Relaxed structures: SnGe2Si5

Biaxial strain was applied to SnGe2Si5 in the (100) plane. Positive strain is tensile. Indices refer to the conventional cell of the ordered crystal (Pmm2). On the tetragonal axes of the simpler crystal in which Si and Ge aren't told apart, (100) is of the type {100}. The atoms and the rest of the lattice relaxed, so that the only stress is the imposed one.

SnGe2Si5 (Pmm2), relaxed in LDA (our DFT code):
{"group": "Pmm2", "cell": {"a": 3.944, "b": 3.948, "c": 11.185}, "sites": [["Ge", "1b", 0, 0.5, 0.6344], ["Ge", "1c", 0.5, 0, 0.877], ["Si", "1a", 0, 0, 0.2316], ["Si", "1a", 0, 0, 0.7557], ["Si", "1b", 0, 0.5, 0.1158], ["Si", "1d", 0.5, 0.5, 0.5136], ["Si", "1d", 0.5, 0.5, 0.9988], ["Sn", "1c", 0.5, 0, 0.373]]}

SnGe2Si5 (Pmm2), relaxed in OFR2 (VASP):
{"group": "Pmm2", "cell": {"a": 3.961, "b": 3.965, "c": 11.25}, "sites": [["Ge", "1b", 0, 0.5, 0.6344], ["Ge", "1c", 0.5, 0, 0.8772], ["Si", "1a", 0, 0, 0.2315], ["Si", "1a", 0, 0, 0.7558], ["Si", "1b", 0, 0.5, 0.1158], ["Si", "1d", 0.5, 0.5, 0.5135], ["Si", "1d", 0.5, 0.5, 0.9989], ["Sn", "1c", 0.5, 0, 0.3729]]}

SnGe2Si5 (Pmm2), -1.2% biaxial strain in the (100) plane, relaxed in r2SCAN (our DFT code):
{"group": "Pmm2", "cell": {"a": 3.935, "b": 4.002, "c": 11.164}, "sites": [["Ge", "1b", 0, 0.5, 0.1236], ["Ge", "1c", 0.5, 0, 0.366], ["Si", "1a", 0, 0, 0.2437], ["Si", "1a", 0, 0, 0.768], ["Si", "1c", 0.5, 0, 0.8848], ["Si", "1d", 0.5, 0.5, 0.0007], ["Si", "1d", 0.5, 0.5, 0.4855], ["Sn", "1b", 0, 0.5, 0.6277]]}

SnGe2Si5 (Pmm2), -1.2% biaxial strain in the (100) plane, relaxed in PBEsol (VASP):
{"group": "Pmm2", "cell": {"a": 3.928, "b": 4.001, "c": 11.133}, "sites": [["Ge", "1b", 0, 0.5, 0.1236], ["Ge", "1c", 0.5, 0, 0.3661], ["Si", "1a", 0, 0, 0.2433], ["Si", "1a", 0, 0, 0.7681], ["Si", "1c", 0.5, 0, 0.8851], ["Si", "1d", 0.5, 0.5, 0.0003], ["Si", "1d", 0.5, 0.5, 0.4854], ["Sn", "1b", 0, 0.5, 0.6281]]}

SnGe2Si5 (Pmm2), -1.2% biaxial strain in the (100) plane, relaxed in LDA (our DFT code):
{"group": "Pmm2", "cell": {"a": 3.901, "b": 3.974, "c": 11.051}, "sites": [["Ge", "1b", 0, 0.5, 0.1237], ["Ge", "1c", 0.5, 0, 0.366], ["Si", "1a", 0, 0, 0.2433], ["Si", "1a", 0, 0, 0.768], ["Si", "1c", 0.5, 0, 0.8852], ["Si", "1d", 0.5, 0.5, 0.0004], ["Si", "1d", 0.5, 0.5, 0.4852], ["Sn", "1b", 0, 0.5, 0.6281]]}

SnGe2Si5 (Pmm2), -1.2% biaxial strain in the (100) plane, relaxed in OFR2 (VASP):
{"group": "Pmm2", "cell": {"a": 3.918, "b": 3.988, "c": 11.116}, "sites": [["Ge", "1b", 0, 0.5, 0.1233], ["Ge", "1c", 0.5, 0, 0.366], ["Si", "1a", 0, 0, 0.2435], ["Si", "1a", 0, 0, 0.7681], ["Si", "1c", 0.5, 0, 0.885], ["Si", "1d", 0.5, 0.5, 0.0005], ["Si", "1d", 0.5, 0.5, 0.4857], ["Sn", "1b", 0, 0.5, 0.628]]}

SnGe2Si5 (Pmm2), -2.4% biaxial strain in the (100) plane, relaxed in r2SCAN (our DFT code):
{"group": "Pmm2", "cell": {"a": 3.887, "b": 4.031, "c": 11.029}, "sites": [["Ge", "1b", 0, 0.5, 0.1244], ["Ge", "1c", 0.5, 0, 0.3666], ["Si", "1a", 0, 0, 0.2429], ["Si", "1a", 0, 0, 0.7674], ["Si", "1c", 0.5, 0, 0.8857], ["Si", "1d", 0.5, 0.5, 0], ["Si", "1d", 0.5, 0.5, 0.4844], ["Sn", "1b", 0, 0.5, 0.6286]]}

SnGe2Si5 (Pmm2), -2.4% biaxial strain in the (100) plane, relaxed in PBEsol (VASP):
{"group": "Pmm2", "cell": {"a": 3.88, "b": 4.036, "c": 10.997}, "sites": [["Ge", "1b", 0, 0.5, 0.1244], ["Ge", "1c", 0.5, 0, 0.3667], ["Si", "1a", 0, 0, 0.2421], ["Si", "1a", 0, 0, 0.7676], ["Si", "1c", 0.5, 0, 0.8865], ["Si", "1d", 0.5, 0.5, 0.484], ["Si", "1d", 0.5, 0.5, 0.9994], ["Sn", "1b", 0, 0.5, 0.6293]]}

SnGe2Si5 (Pmm2), -2.4% biaxial strain in the (100) plane, relaxed in LDA (our DFT code):
{"group": "Pmm2", "cell": {"a": 3.854, "b": 4.009, "c": 10.917}, "sites": [["Ge", "1b", 0, 0.5, 0.1246], ["Ge", "1c", 0.5, 0, 0.3667], ["Si", "1a", 0, 0, 0.2421], ["Si", "1a", 0, 0, 0.7674], ["Si", "1c", 0.5, 0, 0.8866], ["Si", "1d", 0.5, 0.5, 0.4838], ["Si", "1d", 0.5, 0.5, 0.9996], ["Sn", "1b", 0, 0.5, 0.6292]]}

SnGe2Si5 (Pmm2), -2.4% biaxial strain in the (100) plane, relaxed in OFR2 (VASP):
{"group": "Pmm2", "cell": {"a": 3.87, "b": 4.024, "c": 10.981}, "sites": [["Ge", "1b", 0, 0.5, 0.1246], ["Ge", "1c", 0.5, 0, 0.3667], ["Si", "1a", 0, 0, 0.2425], ["Si", "1a", 0, 0, 0.7673], ["Si", "1c", 0.5, 0, 0.8859], ["Si", "1d", 0.5, 0.5, 0.4843], ["Si", "1d", 0.5, 0.5, 0.9997], ["Sn", "1b", 0, 0.5, 0.629]]}

SnGe2Si5 (Pmm2), -3.6% biaxial strain in the (100) plane, relaxed in r2SCAN (our DFT code):
{"group": "Pmm2", "cell": {"a": 3.839, "b": 4.068, "c": 10.893}, "sites": [["Ge", "1b", 0, 0.5, 0.1253], ["Ge", "1c", 0.5, 0, 0.3673], ["Si", "1a", 0, 0, 0.2415], ["Si", "1a", 0, 0, 0.7669], ["Si", "1c", 0.5, 0, 0.8872], ["Si", "1d", 0.5, 0.5, 0.4829], ["Si", "1d", 0.5, 0.5, 0.9991], ["Sn", "1b", 0, 0.5, 0.63]]}

SnGe2Si5 (Pmm2), -3.6% biaxial strain in the (100) plane, relaxed in PBEsol (VASP):
{"group": "Pmm2", "cell": {"a": 3.833, "b": 4.076, "c": 10.862}, "sites": [["Ge", "1b", 0, 0.5, 0.1256], ["Ge", "1c", 0.5, 0, 0.3676], ["Si", "1a", 0, 0, 0.2409], ["Si", "1a", 0, 0, 0.7668], ["Si", "1c", 0.5, 0, 0.8878], ["Si", "1d", 0.5, 0.5, 0.4824], ["Si", "1d", 0.5, 0.5, 0.9984], ["Sn", "1b", 0, 0.5, 0.6306]]}

SnGe2Si5 (Pmm2), -3.6% biaxial strain in the (100) plane, relaxed in LDA (our DFT code):
{"group": "Pmm2", "cell": {"a": 3.806, "b": 4.048, "c": 10.783}, "sites": [["Ge", "1b", 0, 0.5, 0.1258], ["Ge", "1c", 0.5, 0, 0.3676], ["Si", "1a", 0, 0, 0.2409], ["Si", "1a", 0, 0, 0.7666], ["Si", "1c", 0.5, 0, 0.8878], ["Si", "1d", 0.5, 0.5, 0.4823], ["Si", "1d", 0.5, 0.5, 0.9986], ["Sn", "1b", 0, 0.5, 0.6304]]}

SnGe2Si5 (Pmm2), -3.6% biaxial strain in the (100) plane, relaxed in OFR2 (VASP):
{"group": "Pmm2", "cell": {"a": 3.823, "b": 4.062, "c": 10.846}, "sites": [["Ge", "1b", 0, 0.5, 0.1254], ["Ge", "1c", 0.5, 0, 0.3674], ["Si", "1a", 0, 0, 0.241], ["Si", "1a", 0, 0, 0.7668], ["Si", "1c", 0.5, 0, 0.8876], ["Si", "1d", 0.5, 0.5, 0.4827], ["Si", "1d", 0.5, 0.5, 0.9986], ["Sn", "1b", 0, 0.5, 0.6304]]}

SnGe2Si5 (Pmm2), -3.6% biaxial strain in the (100) plane, other dimensions held, relaxed in r2SCAN (our DFT code):
{"group": "Pmm2", "cell": {"a": 3.839, "b": 3.979, "c": 10.893}, "sites": [["Ge", "1b", 0, 0.5, 0.1245], ["Ge", "1c", 0.5, 0, 0.3665], ["Si", "1a", 0, 0, 0.2425], ["Si", "1a", 0, 0, 0.7678], ["Si", "1c", 0.5, 0, 0.8862], ["Si", "1d", 0.5, 0.5, 0.4838], ["Si", "1d", 0.5, 0.5, 0.9999], ["Sn", "1b", 0, 0.5, 0.6288]]}

SnGe2Si5 (Pmm2), -3.6% biaxial strain in the (100) plane, other dimensions held, relaxed in PBEsol (VASP):
{"group": "Pmm2", "cell": {"a": 3.833, "b": 3.972, "c": 10.862}, "sites": [["Ge", "1b", 0, 0.5, 0.1244], ["Ge", "1c", 0.5, 0, 0.3666], ["Si", "1a", 0, 0, 0.2418], ["Si", "1a", 0, 0, 0.7681], ["Si", "1c", 0.5, 0, 0.8869], ["Si", "1d", 0.5, 0.5, 0.4835], ["Si", "1d", 0.5, 0.5, 0.9995], ["Sn", "1b", 0, 0.5, 0.6293]]}

SnGe2Si5 (Pmm2), -3.6% biaxial strain in the (100) plane, other dimensions held, relaxed in LDA (our DFT code):
{"group": "Pmm2", "cell": {"a": 3.806, "b": 3.944, "c": 10.783}, "sites": [["Ge", "1b", 0, 0.5, 0.1246], ["Ge", "1c", 0.5, 0, 0.3665], ["Si", "1a", 0, 0, 0.2419], ["Si", "1a", 0, 0, 0.7679], ["Si", "1c", 0.5, 0, 0.8869], ["Si", "1d", 0.5, 0.5, 0.4833], ["Si", "1d", 0.5, 0.5, 0.9996], ["Sn", "1b", 0, 0.5, 0.6292]]}

SnGe2Si5 (Pmm2), -3.6% biaxial strain in the (100) plane, other dimensions held, relaxed in OFR2 (VASP):
{"group": "Pmm2", "cell": {"a": 3.823, "b": 3.961, "c": 10.846}, "sites": [["Ge", "1b", 0, 0.5, 0.1246], ["Ge", "1c", 0.5, 0, 0.3666], ["Si", "1a", 0, 0, 0.2424], ["Si", "1a", 0, 0, 0.7677], ["Si", "1c", 0.5, 0, 0.8862], ["Si", "1d", 0.5, 0.5, 0.4839], ["Si", "1d", 0.5, 0.5, 0.9998], ["Sn", "1b", 0, 0.5, 0.6289]]}
